Relaxed structures: Ti2NbCo9

A uniaxial stress strained Ti2NbCo9 along [100]. Positive strain is tensile. Indices refer to the conventional cell of the ordered crystal (Cmmm). On the cubic axes of the simpler crystal in which Ti and Nb aren't told apart, [100] is of the type <110>. The atoms and the rest of the lattice relaxed, so that the only stress is the imposed one.

Ti2NbCo9 (Cmmm), +1.2% uniaxial strain along [100], relaxed in r2SCAN (VASP):
{"group": "Cmmm", "cell": {"a": 5.097, "b": 15.108, "c": 3.54}, "sites": [["Co", "2a", 0, 0, 0], ["Co", "4f", 0.25, 0.25, 0.5], ["Co", "4i", 0, 0.3321, 0], ["Co", "8q", 0.247, 0.0846, 0.5], ["Nb", "2b", 0, 0.5, 0], ["Ti", "4i", 0, 0.1674, 0]]}

Ti2NbCo9 (Cmmm), +1.2% uniaxial strain along [100], relaxed in PBEsol (VASP):
{"group": "Cmmm", "cell": {"a": 5.073, "b": 15.035, "c": 3.518}, "sites": [["Co", "2a", 0, 0, 0], ["Co", "4f", 0.25, 0.25, 0.5], ["Co", "4i", 0, 0.3321, 0], ["Co", "8q", 0.2466, 0.0847, 0.5], ["Nb", "2b", 0, 0.5, 0], ["Ti", "4i", 0, 0.1675, 0]]}

Ti2NbCo9 (Cmmm), +2.4% uniaxial strain along [100], relaxed in r2SCAN (VASP):
{"group": "Cmmm", "cell": {"a": 5.157, "b": 15.106, "c": 3.519}, "sites": [["Co", "2a", 0, 0, 0], ["Co", "4f", 0.25, 0.25, 0.5], ["Co", "4i", 0, 0.3321, 0], ["Co", "8q", 0.2469, 0.0845, 0.5], ["Nb", "2b", 0, 0.5, 0], ["Ti", "4i", 0, 0.1674, 0]]}

Ti2NbCo9 (Cmmm), +2.4% uniaxial strain along [100], relaxed in PBEsol (VASP):
{"group": "Cmmm", "cell": {"a": 5.133, "b": 15.035, "c": 3.496}, "sites": [["Co", "2a", 0, 0, 0], ["Co", "4f", 0.25, 0.25, 0.5], ["Co", "4i", 0, 0.3321, 0], ["Co", "8q", 0.2464, 0.0846, 0.5], ["Nb", "2b", 0, 0.5, 0], ["Ti", "4i", 0, 0.1675, 0]]}

Ti2NbCo9 (Cmmm), +3.6% uniaxial strain along [100], relaxed in r2SCAN (VASP):
{"group": "Cmmm", "cell": {"a": 5.218, "b": 15.103, "c": 3.498}, "sites": [["Co", "2a", 0, 0, 0], ["Co", "4f", 0.25, 0.25, 0.5], ["Co", "4i", 0, 0.3321, 0], ["Co", "8q", 0.2468, 0.0845, 0.5], ["Nb", "2b", 0, 0.5, 0], ["Ti", "4i", 0, 0.1674, 0]]}

Ti2NbCo9 (Cmmm), +3.6% uniaxial strain along [100], relaxed in PBEsol (VASP):
{"group": "Cmmm", "cell": {"a": 5.193, "b": 15.035, "c": 3.474}, "sites": [["Co", "2a", 0, 0, 0], ["Co", "4f", 0.25, 0.25, 0.5], ["Co", "4i", 0, 0.3321, 0], ["Co", "8q", 0.2463, 0.0846, 0.5], ["Nb", "2b", 0, 0.5, 0], ["Ti", "4i", 0, 0.1675, 0]]}

Ti2NbCo9 (Cmmm), +3.6% uniaxial strain along [100], other dimensions held, relaxed in r2SCAN (VASP):
{"group": "Cmmm", "cell": {"a": 5.218, "b": 15.108, "c": 3.562}, "sites": [["Co", "2a", 0, 0, 0], ["Co", "4f", 0.25, 0.25, 0.5], ["Co", "4i", 0, 0.3322, 0], ["Co", "8q", 0.2471, 0.0844, 0.5], ["Nb", "2b", 0, 0.5, 0], ["Ti", "4i", 0, 0.1673, 0]]}

Ti2NbCo9 (Cmmm), +3.6% uniaxial strain along [100], other dimensions held, relaxed in PBEsol (VASP):
{"group": "Cmmm", "cell": {"a": 5.193, "b": 15.03, "c": 3.542}, "sites": [["Co", "2a", 0, 0, 0], ["Co", "4f", 0.25, 0.25, 0.5], ["Co", "4i", 0, 0.3321, 0], ["Co", "8q", 0.2466, 0.0845, 0.5], ["Nb", "2b", 0, 0.5, 0], ["Ti", "4i", 0, 0.1674, 0]]}
